Relaxed structures: Ga2SbBi

Films of Ga2SbBi with (110) faces were cut to different thicknesses. Each has the bulk's composition, and bare surfaces. The in-plane lattice was held at the bulk's, and all atoms relaxed.

Ga2SbBi (I-42d), relaxed in PBE (GPAW):
{"group": "I-42d", "cell": {"a": 6.324, "c": 12.639}, "sites": [["Bi", "4b", 0, 0, 0.5], ["Ga", "8d", 0.2398, 0.25, 0.125], ["Sb", "4a", 0, 0, 0]]}

The (110) surface of Ga2SbBi (I-42d), 4.5 Å film, relaxed in PBE (GPAW):
8
Lattice="7.7415 -0.0001 0 -2.5753 7.3005 0 0 0 15.3268" pbc="T T F"
Bi 3.677 0.133 6.163
Sb 6.254 3.795 6.323
Ga 4.068 2.613 7.337
Ga -1.088 6.235 7.363
Ga 0.197 2.613 7.99
Ga 2.783 6.235 7.964
Sb 2.383 3.795 9.004
Bi 7.548 0.133 9.163

The (110) surface of Ga2SbBi (I-42d), 6.7 Å film, relaxed in PBE (GPAW):
12
Lattice="7.7415 -0.0001 0 -2.5753 7.3005 0 0 0 17.5627" pbc="T T F"
Bi 1.359 7.273 6.239
Sb -1.268 3.628 6.332
Ga 4.084 2.618 7.037
Ga -1.087 6.225 6.987
Bi 7.528 0.151 8.781
Ga -0.247 2.989 8.77
Sb 2.393 3.785 8.781
Ga 2.266 6.539 8.793
Ga 4.056 2.578 10.526
Ga -1.066 6.255 10.576
Sb 1.323 7.289 11.231
Bi -1.24 3.6 11.324

The (110) surface of Ga2SbBi (I-42d), 8.9 Å film, relaxed in PBE (GPAW):
16
Lattice="7.7415 -0.0001 0 -2.5753 7.3005 0 0 0 19.7986" pbc="T T F"
Bi 1.355 7.274 6.237
Sb 6.45 3.644 6.259
Ga 4.14 2.586 7.121
Ga -1.037 6.181 7.079
Ga -0.112 2.866 8.567
Ga 2.398 6.465 8.698
Sb 2.446 3.746 8.844
Bi 7.609 0.09 8.894
Bi 6.321 3.741 10.904
Sb 3.733 0.096 10.955
Ga 3.685 2.815 11.1
Ga -1.4 6.516 11.232
Ga 0.25 2.531 12.719
Ga 2.852 6.236 12.678
Sb 5.163 7.294 13.54
Bi 2.642 3.623 13.562
